Orthorhombic Ni2Cu2Sn3 from first principles

The starting structure is that of Cu (I4/mmm), with 3/7 of the Cu replaced by Sn and 2/7 of the Cu replaced by Ni in one ordered arrangement.

PBEsol: plane-wave DFT (our DFT code), gave the structure
HSE06: hybrid DFT (our DFT code), relaxed for itself
PET-OMat-S: machine-learned potential, relaxed for itself

Computing times, on virtual CPUs of a shared AMD EPYC server
Method | k-points | One run
PBEsol (our DFT code) | 9×9×9 | 90 s on 1 CPU
r2SCAN (our DFT code) | 9×9×9 | 89 s on 1 CPU
HSE06 (our DFT code) | 7×7×7 | 69 s on 6 CPUs
PET-OMat-S | n/a | under 1 s on 1 CPU
One run is the wall time to compute the 7-atom cell from scratch, at fixed geometry with those k-points, plus any analysis of its bands, orbitals and charges, which differs between methods.

The properties listed below are for a state with no moment on Ni. HSE06 tends to make a metal's bands too wide and its moments too large, so a GGA is often nearer to measurement. The density of states is a broadened average over interpolated bands, and can be 20% or more from the value at the Fermi level itself.

data_Ni2Cu2Sn3
_symmetry_space_group_name_H-M 'Amm2'
_symmetry_Int_Tables_number 38
_cell_length_a 3.758
_cell_length_b 3.79
_cell_length_c 16.257
_cell_angle_alpha 90
_cell_angle_beta 90
_cell_angle_gamma 90
loop_
_atom_site_label
_atom_site_fract_x
_atom_site_fract_y
_atom_site_fract_z
Ni1 0 0 0.3731
Ni2 0.5 0 0.8726
Cu1 0 0 0.1453
Cu2 0.5 0 0.2625
Sn1 0 0 0.9803
Sn2 0.5 0 0.6026
Sn3 0 0 0.7637

Property | PBEsol | HSE06 | PET-OMat-S
Formation energy (eV/atom) | 0.008 | 0.040 | 0.039
Volume per atom (Å³) | 16.54 | 16.97 | 17.30
Bulk modulus (GPa) | 101 | 92 | 84
Density of states at E_F (states/eV per atom) | 0.47 | 0.37 | n/a
Shear modulus (GPa) | 36 | 39 | 29
Debye temperature from elasticity (K) | 268 | 280 | 244

It has no band gap in PBEsol, and the states at the Fermi level are mainly Ni d and Sn p. It has none in HSE06 either. VdW-DF2 in the program VASP disagrees on the volume per atom, giving 19.87 Å³.

At 0 K, PBEsol finds no imaginary vibration at the zone centre.